Computed properties of Ta3NbMo3Pt (Pmmm)

This crystal was modelled from Nb4Mo3Ru (Pmmm) by replacing Ru by Pt, then replacing 75% of the Nb by Ta in an ordered pattern.

Structure relaxed by r2SCAN in a DFT program. Relaxed separately: the hybrid HSE06, PBEsol and the machine-learned potential MACE-MPA-0.

Computing times, on virtual CPUs of a shared AMD EPYC server
Method | k-points | One run
r2SCAN | 12×8×4 | 93 s on 1 CPU
PBEsol | 12×8×4 | 56 s on 1 CPU
r2SCAN+D3(BJ)-ATM | 12×8×4 | 67 s on 1 CPU
HSE06 | 10×7×3 | 79 s on 4 CPUs
MACE-MPA-0 | n/a | under 1 s on 1 CPU
One run is the wall time to compute the 8-atom cell from scratch, at fixed geometry with those k-points, plus any analysis of its bands, orbitals and charges, which differs between methods.

HSE06 tends to make a metal's bands too wide and its moments too large, so a GGA is often nearer to measurement. The density of states is a broadened average over interpolated bands, and can be 20% or more from the value at the Fermi level itself.

data_Ta3NbMo3Pt
_symmetry_space_group_name_H-M 'Pmmm'
_symmetry_Int_Tables_number 47
_cell_length_a 3.258
_cell_length_b 4.541
_cell_length_c 8.996
_cell_angle_alpha 90
_cell_angle_beta 90
_cell_angle_gamma 90
loop_
_atom_site_label
_atom_site_fract_x
_atom_site_fract_y
_atom_site_fract_z
Nb1 0 0 0
Ta1 0 0 0.5
Ta2 0 0.5 0.245
Mo1 0.5 0.5 0
Mo2 0.5 0 0.2571
Pt1 0.5 0.5 0.5

At 0 K, r2SCAN finds no imaginary vibration at the zone centre, though MACE-MPA-0 finds it unstable, with imaginary vibration in a supercell of 64 atoms (down to 66i cm⁻¹).

Property | Method and value
Formation energy (eV/atom) | r2SCAN gives −0.308, HSE06 gives −0.355, PBEsol gives −0.280, MACE-MPA-0 gives −0.274
Volume per atom (Å³) | r2SCAN gives 16.64, HSE06 gives 16.52, PBEsol gives 16.32, MACE-MPA-0 gives 16.86
Bulk modulus (GPa) | PBEsol gives 248, MACE-MPA-0 gives 258
Density of states within 0.4 eV of E_F (states/eV per atom) | r2SCAN gives 0.59, HSE06 gives 0.45, PBEsol gives 0.64
Shear modulus (GPa) | PBEsol gives 95, MACE-MPA-0 gives 89
Debye temperature from elasticity (K) | PBEsol gives 340, MACE-MPA-0 gives 332

It has no band gap in r2SCAN, and the states at the Fermi level are mainly Mo d and Ta d. It has none in HSE06 either.